Relaxed structures: CaFeO2

In CaFeO2, every Ca atom was replaced by Mg, Sr or Cd. Each began in the structure of CaFeO2, and the atoms and the lattice relaxed within its symmetry.

CdFeO2 (P4/mmm), spin-polarized, unstable to distortion according to a learned potential, relaxed in PBEsol (VASP):
{"group": "P4/mmm", "cell": {"a": 3.821, "c": 3.138}, "sites": [["Cd", "1d", 0.5, 0.5, 0.5], ["Fe", "1a", 0, 0, 0], ["O", "2f", 0, 0.5, 0]]}

CdFeO2 (P4/mmm), held on the lattice of CaFeO2, spin-polarized, relaxed in PBEsol (VASP):
{"group": "P4/mmm", "cell": {"a": 3.782, "c": 3.167}, "sites": [["Cd", "1d", 0.5, 0.5, 0.5], ["Fe", "1a", 0, 0, 0], ["O", "2f", 0, 0.5, 0]]}
